Relaxed structures: In2PAs

One point defect at a time was put into In2PAs: P vacancy (site 3 of 4); As vacancy (site 1 of 4); As vacancy (site 3 of 4). The perfect cell has 48 atoms. Its lattice was held, and the atoms relaxed.

In2PAs (P3m1), relaxed in r2SCAN+D3(BJ)-ATM:
{"group": "P3m1", "cell": {"a": 4.223, "c": 27.752}, "sites": [["As", "1a", 0, 0, 0.0357], ["As", "1a", 0, 0, 0.5292], ["As", "1a", 0, 0, 0.7792], ["As", "1c", "2/3", "1/3", 0.9074], ["In", "1a", 0, 0, 0.1307], ["In", "1a", 0, 0, 0.3741], ["In", "1a", 0, 0, 0.6242], ["In", "1a", 0, 0, 0.8741], ["In", "1c", "2/3", "1/3", 0.0023], ["In", "1c", "2/3", "1/3", 0.2524], ["In", "1c", "2/3", "1/3", 0.4958], ["In", "1c", "2/3", "1/3", 0.7457], ["P", "1a", 0, 0, 0.2819], ["P", "1c", "2/3", "1/3", 0.1601], ["P", "1c", "2/3", "1/3", 0.4037], ["P", "1c", "2/3", "1/3", 0.6536]]}

A neutral P vacancy (site 3 of 4) in In2PAs (P3m1), 48-atom cell, spin-polarized, relaxed in r2SCAN:
{"group": "P31m", "cell": {"a": 7.341, "c": 27.864}, "sites": [["As", "1a", 0, 0, 0.9073], ["As", "2b", "1/3", "2/3", 0.9075], ["As", "3c", 0, 0.3158, 0.524], ["As", "3c", 0, 0.334, 0.0373], ["As", "3c", 0, 0.3356, 0.7776], ["In", "1a", 0, 0, 0.0032], ["In", "1a", 0, 0, 0.2532], ["In", "1a", 0, 0, 0.4729], ["In", "1a", 0, 0, 0.7453], ["In", "2b", "1/3", "2/3", 0.003], ["In", "2b", "1/3", "2/3", 0.2582], ["In", "2b", "1/3", "2/3", 0.4968], ["In", "2b", "1/3", "2/3", 0.7421], ["In", "3c", 0, 0.3178, 0.3804], ["In", "3c", 0, 0.3267, 0.6199], ["In", "3c", 0, 0.334, 0.8731], ["In", "3c", 0, 0.3358, 0.1331], ["P", "1a", 0, 0, 0.1613], ["P", "1a", 0, 0, 0.6532], ["P", "2b", "1/3", "2/3", 0.1646], ["P", "2b", "1/3", "2/3", 0.4051], ["P", "2b", "1/3", "2/3", 0.649], ["P", "3c", 0, 0.3268, 0.287]]}

A neutral P vacancy (site 3 of 4) in In2PAs (P3m1), 48-atom cell, spin-polarized, relaxed in PBEsol (doubtful):
{"group": "P31m", "cell": {"a": 7.313, "c": 27.729}, "sites": [["As", "1a", 0, 0, 0.9072], ["As", "2b", "1/3", "2/3", 0.9075], ["As", "3c", 0, 0.3115, 0.5233], ["As", "3c", 0, 0.334, 0.0377], ["As", "3c", 0, 0.3363, 0.7772], ["In", "1a", 0, 0, 0.0034], ["In", "1a", 0, 0, 0.2534], ["In", "1a", 0, 0, 0.4691], ["In", "1a", 0, 0, 0.7454], ["In", "2b", "1/3", "2/3", 0.0032], ["In", "2b", "1/3", "2/3", 0.2589], ["In", "2b", "1/3", "2/3", 0.4974], ["In", "2b", "1/3", "2/3", 0.7413], ["In", "3c", 0, 0.3183, 0.381], ["In", "3c", 0, 0.3255, 0.6194], ["In", "3c", 0, 0.3342, 0.873], ["In", "3c", 0, 0.3361, 0.1336], ["P", "1a", 0, 0, 0.1615], ["P", "1a", 0, 0, 0.6532], ["P", "2b", "1/3", "2/3", 0.1653], ["P", "2b", "1/3", "2/3", 0.4057], ["P", "2b", "1/3", "2/3", 0.648], ["P", "3c", 0, 0.3262, 0.2877]]}

A neutral P vacancy (site 3 of 4) in In2PAs (P3m1), 48-atom cell, spin-polarized, relaxed in r2SCAN+D3(BJ)-ATM:
{"group": "P31m", "cell": {"a": 7.314, "c": 27.752}, "sites": [["As", "1a", 0, 0, 0.9073], ["As", "2b", "1/3", "2/3", 0.9075], ["As", "3c", 0, 0.3141, 0.5237], ["As", "3c", 0, 0.3341, 0.0375], ["As", "3c", 0, 0.3359, 0.7775], ["In", "1a", 0, 0, 0.0033], ["In", "1a", 0, 0, 0.2531], ["In", "1a", 0, 0, 0.4714], ["In", "1a", 0, 0, 0.7454], ["In", "2b", "1/3", "2/3", 0.003], ["In", "2b", "1/3", "2/3", 0.2586], ["In", "2b", "1/3", "2/3", 0.4969], ["In", "2b", "1/3", "2/3", 0.7418], ["In", "3c", 0, 0.3159, 0.3808], ["In", "3c", 0, 0.3262, 0.6197], ["In", "3c", 0, 0.3341, 0.8731], ["In", "3c", 0, 0.3361, 0.1333], ["P", "1a", 0, 0, 0.1613], ["P", "1a", 0, 0, 0.6532], ["P", "2b", "1/3", "2/3", 0.1649], ["P", "2b", "1/3", "2/3", 0.4051], ["P", "2b", "1/3", "2/3", 0.6487], ["P", "3c", 0, 0.3263, 0.2873]]}

A neutral As vacancy (site 1 of 4) in In2PAs (P3m1), 48-atom cell, spin-polarized, relaxed in r2SCAN:
{"group": "P31m", "cell": {"a": 7.341, "c": 27.864}, "sites": [["As", "1a", 0, 0, 0.0345], ["As", "1a", 0, 0, 0.529], ["As", "2b", "1/3", "2/3", 0.0314], ["As", "2b", "1/3", "2/3", 0.5342], ["As", "2b", "1/3", "2/3", 0.7775], ["As", "3c", 0, 0.6755, 0.9024], ["In", "1a", 0, 0, 0.1298], ["In", "1a", 0, 0, 0.3755], ["In", "1a", 0, 0, 0.6234], ["In", "1a", 0, 0, 0.8596], ["In", "2b", "1/3", "2/3", 0.1276], ["In", "2b", "1/3", "2/3", 0.3748], ["In", "2b", "1/3", "2/3", 0.6311], ["In", "2b", "1/3", "2/3", 0.8716], ["In", "3c", 0, 0.6623, 0.4983], ["In", "3c", 0, 0.6664, 0.2516], ["In", "3c", 0, 0.6719, 0.9983], ["In", "3c", 0, 0.7076, 0.7525], ["P", "1a", 0, 0, 0.2821], ["P", "2b", "1/3", "2/3", 0.2819], ["P", "3c", 0, 0.6654, 0.4053], ["P", "3c", 0, 0.6654, 0.1586], ["P", "3c", 0, 0.6757, 0.6587]]}

A neutral As vacancy (site 1 of 4) in In2PAs (P3m1), 48-atom cell, spin-polarized, relaxed in PBEsol (doubtful):
{"group": "P31m", "cell": {"a": 7.313, "c": 27.729}, "sites": [["As", "1a", 0, 0, 0.035], ["As", "1a", 0, 0, 0.5291], ["As", "2b", "1/3", "2/3", 0.0303], ["As", "2b", "1/3", "2/3", 0.535], ["As", "2b", "1/3", "2/3", 0.7788], ["As", "3c", 0, 0.6832, 0.9013], ["In", "1a", 0, 0, 0.1303], ["In", "1a", 0, 0, 0.3756], ["In", "1a", 0, 0, 0.6235], ["In", "1a", 0, 0, 0.8517], ["In", "2b", "1/3", "2/3", 0.1269], ["In", "2b", "1/3", "2/3", 0.3748], ["In", "2b", "1/3", "2/3", 0.6322], ["In", "2b", "1/3", "2/3", 0.8733], ["In", "3c", 0, 0.6616, 0.4985], ["In", "3c", 0, 0.6661, 0.2515], ["In", "3c", 0, 0.6742, 0.9974], ["In", "3c", 0, 0.7053, 0.7535], ["P", "1a", 0, 0, 0.282], ["P", "2b", "1/3", "2/3", 0.2819], ["P", "3c", 0, 0.6647, 0.1584], ["P", "3c", 0, 0.6653, 0.4055], ["P", "3c", 0, 0.6768, 0.6597]]}

A neutral As vacancy (site 1 of 4) in In2PAs (P3m1), 48-atom cell, spin-polarized, relaxed in r2SCAN+D3(BJ)-ATM:
{"group": "P31m", "cell": {"a": 7.314, "c": 27.752}, "sites": [["As", "1a", 0, 0, 0.0346], ["As", "1a", 0, 0, 0.5291], ["As", "2b", "1/3", "2/3", 0.0308], ["As", "2b", "1/3", "2/3", 0.5347], ["As", "2b", "1/3", "2/3", 0.7779], ["As", "3c", 0, 0.6789, 0.9018], ["In", "1a", 0, 0, 0.1299], ["In", "1a", 0, 0, 0.3756], ["In", "1a", 0, 0, 0.6235], ["In", "1a", 0, 0, 0.8559], ["In", "2b", "1/3", "2/3", 0.1271], ["In", "2b", "1/3", "2/3", 0.3748], ["In", "2b", "1/3", "2/3", 0.6317], ["In", "2b", "1/3", "2/3", 0.8721], ["In", "3c", 0, 0.6619, 0.4985], ["In", "3c", 0, 0.6663, 0.2515], ["In", "3c", 0, 0.6729, 0.9977], ["In", "3c", 0, 0.7078, 0.7531], ["P", "1a", 0, 0, 0.2821], ["P", "2b", "1/3", "2/3", 0.2819], ["P", "3c", 0, 0.6651, 0.1584], ["P", "3c", 0, 0.6653, 0.4056], ["P", "3c", 0, 0.6763, 0.6593]]}

A neutral As vacancy (site 3 of 4) in In2PAs (P3m1), 48-atom cell, spin-polarized, relaxed in r2SCAN:
{"group": "P31m", "cell": {"a": 7.341, "c": 27.864}, "sites": [["As", "1a", 0, 0, 0.0362], ["As", "1a", 0, 0, 0.7775], ["As", "2b", "1/3", "2/3", 0.0355], ["As", "2b", "1/3", "2/3", 0.5241], ["As", "2b", "1/3", "2/3", 0.7774], ["As", "3c", 0, 0.6667, 0.9066], ["In", "1a", 0, 0, 0.1322], ["In", "1a", 0, 0, 0.3722], ["In", "1a", 0, 0, 0.6306], ["In", "1a", 0, 0, 0.8731], ["In", "2b", "1/3", "2/3", 0.1311], ["In", "2b", "1/3", "2/3", 0.3788], ["In", "2b", "1/3", "2/3", 0.6177], ["In", "2b", "1/3", "2/3", 0.8731], ["In", "3c", 0, 0.6634, 0.254], ["In", "3c", 0, 0.6665, 0.7438], ["In", "3c", 0, 0.6672, 0.0022], ["In", "3c", 0, 0.7197, 0.4996], ["P", "1a", 0, 0, 0.2806], ["P", "2b", "1/3", "2/3", 0.2851], ["P", "3c", 0, 0.6626, 0.6508], ["P", "3c", 0, 0.6653, 0.161], ["P", "3c", 0, 0.674, 0.4063]]}

A neutral As vacancy (site 3 of 4) in In2PAs (P3m1), 48-atom cell, spin-polarized, relaxed in PBEsol:
{"group": "P31m", "cell": {"a": 7.313, "c": 27.729}, "sites": [["As", "1a", 0, 0, 0.0365], ["As", "1a", 0, 0, 0.7774], ["As", "2b", "1/3", "2/3", 0.0358], ["As", "2b", "1/3", "2/3", 0.524], ["As", "2b", "1/3", "2/3", 0.7764], ["As", "3c", 0, 0.6662, 0.9064], ["In", "1a", 0, 0, 0.1327], ["In", "1a", 0, 0, 0.3722], ["In", "1a", 0, 0, 0.6258], ["In", "1a", 0, 0, 0.8731], ["In", "2b", "1/3", "2/3", 0.1315], ["In", "2b", "1/3", "2/3", 0.3799], ["In", "2b", "1/3", "2/3", 0.618], ["In", "2b", "1/3", "2/3", 0.8723], ["In", "3c", 0, 0.6627, 0.2546], ["In", "3c", 0, 0.6671, 0.0022], ["In", "3c", 0, 0.6682, 0.7428], ["In", "3c", 0, 0.7207, 0.5005], ["P", "1a", 0, 0, 0.2807], ["P", "2b", "1/3", "2/3", 0.2861], ["P", "3c", 0, 0.6642, 0.6497], ["P", "3c", 0, 0.6651, 0.1616], ["P", "3c", 0, 0.6753, 0.4072]]}

A neutral As vacancy (site 3 of 4) in In2PAs (P3m1), 48-atom cell, spin-polarized, relaxed in r2SCAN+D3(BJ)-ATM:
{"group": "P31m", "cell": {"a": 7.314, "c": 27.752}, "sites": [["As", "1a", 0, 0, 0.0362], ["As", "1a", 0, 0, 0.7775], ["As", "2b", "1/3", "2/3", 0.0356], ["As", "2b", "1/3", "2/3", 0.5242], ["As", "2b", "1/3", "2/3", 0.7768], ["As", "3c", 0, 0.6664, 0.9064], ["In", "1a", 0, 0, 0.1323], ["In", "1a", 0, 0, 0.3723], ["In", "1a", 0, 0, 0.6268], ["In", "1a", 0, 0, 0.8731], ["In", "2b", "1/3", "2/3", 0.1312], ["In", "2b", "1/3", "2/3", 0.3795], ["In", "2b", "1/3", "2/3", 0.6179], ["In", "2b", "1/3", "2/3", 0.8726], ["In", "3c", 0, 0.663, 0.2543], ["In", "3c", 0, 0.6672, 0.0021], ["In", "3c", 0, 0.6677, 0.7432], ["In", "3c", 0, 0.7203, 0.5004], ["P", "1a", 0, 0, 0.2807], ["P", "2b", "1/3", "2/3", 0.2857], ["P", "3c", 0, 0.664, 0.6502], ["P", "3c", 0, 0.6652, 0.1613], ["P", "3c", 0, 0.6747, 0.407]]}
